Relaxed structures: TaNbMoP3

Films of TaNbMoP3 with (010) faces were cut to different thicknesses. Each has the bulk's composition, and bare surfaces. Indices refer to the conventional cell of the ordered crystal (Amm2). The in-plane lattice was held at the bulk's, and all atoms relaxed.

The (010) surface of TaNbMoP3 (Amm2), 4.9 Å film, relaxed in r2SCAN:
18
Lattice="17.1851 0 0 0 3.2668 0 0 0 16.2568" pbc="T T F"
P 6.197 1.633 6.241
P 1.256 1.633 6.367
P 12.445 1.633 6.363
Nb 3.094 0 6.535
Ta 8.136 0 6.85
Mo 14.224 0 6.995
Ta 0.4 0 8.128
Mo 5.701 0 8.128
Nb 11.539 0 8.128
P 3.905 1.633 8.128
P 9.536 1.633 8.128
P 15.699 1.633 8.128
Mo 14.224 0 9.262
Ta 8.136 0 9.407
Nb 3.094 0 9.721
P 1.256 1.633 9.89
P 12.445 1.633 9.894
P 6.197 1.633 10.016

The (010) surface of TaNbMoP3 (Amm2), 4.9 Å film, relaxed in PBEsol:
18
Lattice="16.9996 0 0 0 3.2616 0 0 0 16.2568" pbc="T T F"
P 6.075 1.631 6.24
P 1.264 1.631 6.375
P 12.31 1.631 6.398
Nb 3.102 0 6.525
Ta 8.03 0 6.847
Mo 14.083 0 6.993
Ta 0.433 0 8.128
Mo 5.636 0 8.128
Nb 11.39 0 8.128
P 3.849 1.631 8.128
P 9.416 1.631 8.128
P 15.545 1.631 8.128
Mo 14.083 0 9.263
Ta 8.03 0 9.41
Nb 3.102 0 9.732
P 1.264 1.631 9.882
P 12.31 1.631 9.859
P 6.075 1.631 10.017

The (010) surface of TaNbMoP3 (Amm2), 6.5 Å film, relaxed in r2SCAN:
24
Lattice="17.1851 0 0 0 3.2668 0 0 0 17.8851" pbc="T T F"
P 12.421 1.633 5.854
Mo 14.148 0 6.149
P 1.707 1.633 6.516
P 5.803 1.633 6.825
Nb 3.504 0 7.144
Ta 7.725 0 7.197
P 15.524 1.633 7.391
Nb 11.337 0 7.558
Ta 0.317 0 7.914
P 9.413 1.633 8.075
Mo 14.396 0 8.928
P 3.952 1.633 8.927
Mo 5.803 0 8.957
P 12.545 1.633 8.958
P 0.82 1.633 9.81
Ta 8.91 0 9.971
Nb 2.744 0 10.327
P 6.931 1.633 10.494
Nb 12.096 0 10.741
Ta 16.318 0 10.688
P 14.395 1.633 11.06
P 10.3 1.633 11.369
Mo 5.555 0 11.736
P 3.828 1.633 12.031

The (010) surface of TaNbMoP3 (Amm2), 6.5 Å film, relaxed in PBEsol:
24
Lattice="16.9996 0 0 0 3.2616 0 0 0 17.8851" pbc="T T F"
P 12.293 1.631 5.909
Mo 14.013 0 6.193
P 1.673 1.631 6.515
P 5.72 1.631 6.84
Nb 3.461 0 7.123
Ta 7.66 0 7.181
P 15.355 1.631 7.43
Nb 11.225 0 7.583
Ta 0.306 0 7.906
P 9.315 1.631 8.099
Mo 5.741 0 8.936
Mo 14.241 0 8.95
P 3.902 1.631 8.9
P 12.402 1.631 8.985
P 0.816 1.631 9.786
Ta 8.806 0 9.979
Nb 2.725 0 10.302
P 6.855 1.631 10.455
Ta 16.16 0 10.704
Nb 11.961 0 10.762
P 14.22 1.631 11.045
P 10.172 1.631 11.37
Mo 5.513 0 11.692
P 3.793 1.631 11.977

The (010) surface of TaNbMoP3 (Amm2), 8.1 Å film, relaxed in r2SCAN:
30
Lattice="17.1851 0 0 0 3.2668 0 0 0 19.5135" pbc="T T F"
P 6.261 1.633 6.163
P 1.115 1.633 6.442
P 12.609 1.633 6.43
Nb 2.963 0 6.574
Mo 14.32 0 6.701
Ta 8.052 0 6.882
P 9.583 1.633 8.026
Ta 0.073 0 8.096
Nb 11.562 0 8.083
P 3.9 1.633 8.128
P 15.324 1.633 8.143
Mo 5.756 0 8.155
Nb 2.937 0 9.757
Ta 8.623 0 9.757
Mo 14.369 0 9.757
P 1.007 1.633 9.757
P 6.677 1.633 9.757
P 12.487 1.633 9.757
Ta 0.073 0 11.418
Mo 5.756 0 11.359
Nb 11.562 0 11.43
P 3.9 1.633 11.385
P 15.324 1.633 11.37
P 9.583 1.633 11.488
Ta 8.052 0 12.632
Mo 14.32 0 12.812
Nb 2.963 0 12.939
P 1.115 1.633 13.071
P 12.609 1.633 13.083
P 6.261 1.633 13.351

The (010) surface of TaNbMoP3 (Amm2), 8.1 Å film, relaxed in PBEsol:
30
Lattice="16.9996 0 0 0 3.2616 0 0 0 19.5135" pbc="T T F"
P 6.255 1.631 6.33
P 1.071 1.631 6.463
P 12.475 1.631 6.472
Nb 2.897 0 6.584
Mo 14.176 0 6.712
Ta 8.107 0 6.875
Ta 0.054 0 8.104
Nb 11.439 0 8.1
P 3.824 1.631 8.136
P 9.498 1.631 8.087
Mo 5.655 0 8.185
P 15.144 1.631 8.161
Nb 2.901 0 9.757
Ta 8.465 0 9.757
Mo 14.209 0 9.757
P 0.987 1.631 9.757
P 6.561 1.631 9.757
P 12.348 1.631 9.757
Mo 5.655 0 11.329
Ta 0.054 0 11.409
Nb 11.439 0 11.414
P 3.824 1.631 11.377
P 9.498 1.631 11.427
P 15.144 1.631 11.353
Ta 8.107 0 12.639
Mo 14.176 0 12.802
Nb 2.897 0 12.929
P 12.475 1.631 13.041
P 1.071 1.631 13.051
P 6.255 1.631 13.183

The (010) surface of TaNbMoP3 (Amm2), 9.8 Å film, relaxed in r2SCAN:
36
Lattice="17.1851 0 0 0 3.2668 0 0 0 21.1419" pbc="T T F"
P 12.601 1.633 6.207
P 1.416 1.633 6.382
P 5.84 1.633 6.392
Mo 14.321 0 6.488
Nb 3.284 0 6.759
Ta 7.756 0 6.916
Nb 11.451 0 7.799
P 15.455 1.633 7.869
Ta 0.238 0 7.985
P 9.407 1.633 7.952
Mo 5.716 0 8.487
P 3.897 1.633 8.48
P 12.481 1.633 9.404
Mo 14.401 0 9.459
Ta 8.575 0 9.797
P 1.032 1.633 9.757
Nb 2.945 0 10.066
P 6.666 1.633 10.071
Nb 11.538 0 11.076
P 15.258 1.633 11.071
Ta 17.168 0 11.344
P 9.625 1.633 11.385
Mo 5.808 0 11.683
P 3.889 1.633 11.738
Mo 14.308 0 12.655
P 12.489 1.633 12.662
Ta 8.83 0 13.157
P 0.814 1.633 13.19
Nb 2.858 0 13.343
P 6.862 1.633 13.273
Ta 16.348 0 14.226
Nb 11.877 0 14.383
Mo 5.729 0 14.654
P 14.433 1.633 14.75
P 10.008 1.633 14.76
P 4.008 1.633 14.935

The (010) surface of TaNbMoP3 (Amm2), 9.8 Å film, relaxed in PBEsol:
36
Lattice="16.9996 0 0 0 3.2616 0 0 0 21.1419" pbc="T T F"
P 12.446 1.631 6.253
P 1.424 1.631 6.407
P 5.72 1.631 6.445
Mo 14.154 0 6.521
Nb 3.289 0 6.777
Ta 7.658 0 6.932
Nb 11.306 0 7.82
P 15.298 1.631 7.88
Ta 0.251 0 7.99
P 9.287 1.631 7.99
Mo 5.668 0 8.537
P 3.858 1.631 8.498
Mo 14.24 0 9.449
P 12.341 1.631 9.404
P 1.037 1.631 9.746
Ta 8.49 0 9.825
Nb 2.927 0 10.07
P 6.602 1.631 10.103
P 15.102 1.631 11.039
Nb 11.427 0 11.072
Ta 16.99 0 11.317
P 9.537 1.631 11.396
Mo 5.74 0 11.693
P 3.842 1.631 11.738
Mo 14.168 0 12.605
P 12.358 1.631 12.644
Ta 8.75 0 13.152
P 0.787 1.631 13.152
Nb 2.806 0 13.322
P 6.798 1.631 13.262
Ta 16.158 0 14.21
Nb 11.788 0 14.365
Mo 5.654 0 14.621
P 9.924 1.631 14.735
P 14.22 1.631 14.697
P 3.946 1.631 14.888
